Relaxed structures: Hf3C2N

Films of Hf3C2N with (100) faces were cut to different thicknesses. Each has the bulk's composition, and bare surfaces. The in-plane lattice was held at the bulk's, and all atoms relaxed.

The (100) surface of Hf3C2N (C2/m), 6.8 Å film, relaxed in PBEsol (VASP):
12
Lattice="3.2321 0 0 0 6.4689 0 0 0 17.5906" pbc="T T F"
N 0 1.617 6.507
C 0 4.851 6.467
Hf 1.616 3.238 6.606
Hf 1.616 6.464 6.606
C 1.616 0.01 8.795
Hf 0 1.617 8.795
C 1.616 3.224 8.795
Hf 0 4.851 8.795
Hf 1.616 3.238 10.984
Hf 1.616 6.464 10.984
N 0 1.617 11.084
C 0 4.851 11.124

The (100) surface of Hf3C2N (C2/m), 13.7 Å film, relaxed in PBEsol (VASP):
24
Lattice="3.2321 0 0 0 6.4689 0 0 0 24.4395" pbc="T T F"
N 0 1.618 6.527
C 0 4.851 6.473
Hf 1.616 3.241 6.605
Hf 1.616 6.463 6.602
C 1.616 0.015 8.773
Hf 0 1.616 8.825
C 1.616 3.22 8.779
Hf 0 4.855 8.816
N 0 1.63 11.089
Hf 1.616 3.254 11.075
C 0 4.841 11.085
Hf 1.616 6.453 11.08
C 1.616 0.01 13.355
Hf 0 1.596 13.365
N 1.616 3.221 13.351
Hf 0 4.866 13.359
Hf 1.616 3.234 15.615
Hf 1.616 6.464 15.624
C 0 1.63 15.661
C 0 4.835 15.667
Hf 0 1.609 17.834
Hf 0 4.856 17.838
N 1.616 3.232 17.913
C 1.616 6.468 17.967

The (100) surface of Hf3C2N (C2/m), 20.5 Å film, relaxed in PBEsol (VASP):
36
Lattice="3.2321 0 0 0 6.4689 0 0 0 31.2884" pbc="T T F"
N 0 1.618 6.528
C 0 4.852 6.474
Hf 1.616 3.242 6.61
Hf 1.616 6.464 6.606
C 1.616 0.015 8.771
Hf 0 1.618 8.836
C 1.616 3.222 8.777
Hf 0 4.854 8.823
N 0 1.63 11.093
Hf 1.616 3.256 11.079
C 0 4.841 11.09
Hf 1.616 6.454 11.078
C 1.616 0.01 13.36
Hf 0 1.598 13.356
N 1.616 3.224 13.367
Hf 0 4.868 13.354
C 0 1.636 15.637
Hf 1.616 3.233 15.644
Hf 1.616 6.468 15.644
C 0 4.83 15.651
Hf 0 1.599 17.934
N 1.616 3.243 17.921
Hf 0 4.869 17.932
C 1.616 6.457 17.928
Hf 1.616 0.013 20.21
C 0 1.626 20.198
Hf 1.616 3.211 20.21
N 0 4.837 20.196
Hf 0 1.613 22.465
C 1.616 3.245 22.511
Hf 0 4.849 22.453
C 1.616 6.452 22.517
Hf 1.616 0.002 24.682
Hf 1.616 3.225 24.678
C 0 1.615 24.814
N 0 4.849 24.76
